Computed properties of Y3ScHfZrO10 (Cm)

This crystal was derived from Y4HfZrO10 (Amm2; itself made from La2HfO5 by substitution) by replacing 25% of the Y by Sc in an ordered pattern.

How was it computed?
The geometry is from r2SCAN (VASP, 520 eV cutoff) under symmetry constraints. Values from PBE (VASP) and the machine-learned potential SevenNet-0 follow a separate relaxation.

Computing times, on virtual CPUs of a shared server
Method | k-points | One run
r2SCAN (VASP) | 2×6×6 | not given
r2SCAN (GPAW) | 2×6×6 | 75 min on 8 CPUs
PBE (VASP) | 2×6×6 | not given
SevenNet-0 | n/a | under 1 s on 1 CPU
One run is the wall time to compute the 16-atom cell from scratch, at fixed geometry with those k-points, plus any analysis of its bands, orbitals and charges, which differs between methods.

What does the calculation predict?
Band gap (eV): r2SCAN gives 4.85, PBE gives 4.41
Formation energy (eV/atom): r2SCAN gives −3.868, PBE gives −3.557, SevenNet-0 gives −3.538
Volume per atom (Å³): r2SCAN gives 15.03, PBE gives 15.26, SevenNet-0 gives 15.43
Bulk modulus (GPa): SevenNet-0 gives 143

In r2SCAN the gap is indirect; the valence edge is mainly O p.

What is known of its stability?
At 0 K, SevenNet-0 finds no imaginary vibration in a supercell of 64 atoms. Its r2SCAN energy of mixing from Y4HfZrO10 and Sc4HfZrO10 in the Amm2 structure is +15 meV/atom.

Where are the atoms?
data_Y3ScHfZrO10
_symmetry_space_group_name_H-M 'Cm'
_symmetry_Int_Tables_number 8
_cell_length_a 11.012
_cell_length_b 4.06
_cell_length_c 10.76
_cell_angle_alpha 90
_cell_angle_beta 90.71
_cell_angle_gamma 90
loop_
_atom_site_label
_atom_site_fract_x
_atom_site_fract_y
_atom_site_fract_z
O1 0.048 0 0.3703
O2 0.291 0 0.6734
O3 0.0531 0 0.6395
O4 0.2894 0 0.3351
O5 0.2622 0 0.9903
O6 0.7412 0 0.5028
O7 0.9614 0 0.8736
O8 0.947 0 0.1309
O9 0.7011 0 0.8339
O10 0.7063 0 0.1556
Sc1 0.1416 0 0.8135
Y1 0.1369 0 0.1783
Y2 0.8588 0 0.315
Y3 0.8625 0 0.6897
Zr1 0.1785 0 0.5031
Hf1 0.821 0 0.9949